Relaxed structures: Sc3PdGa2

In Sc3PdGa2, every Pd atom was replaced by Zn, Rh or Au. Each began in the structure of Sc3PdGa2, and the atoms and the lattice relaxed within its symmetry.

Sc3PdGa2 (P4/mmm), relaxed in mBEEF (VASP):
{"group": "P4/mmm", "cell": {"a": 3.344, "c": 9.894}, "sites": [["Ga", "2h", 0.5, 0.5, 0.1584], ["Pd", "1d", 0.5, 0.5, 0.5], ["Sc", "1a", 0, 0, 0], ["Sc", "2g", 0, 0, 0.3353]]}

Sc3ZnGa2 (P4/mmm), relaxed in PBEsol (our DFT code):
{"group": "P4/mmm", "cell": {"a": 3.287, "c": 10.024}, "sites": [["Ga", "2h", 0.5, 0.5, 0.1714], ["Sc", "1a", 0, 0, 0], ["Sc", "2g", 0, 0, 0.3367], ["Zn", "1d", 0.5, 0.5, 0.5]]}
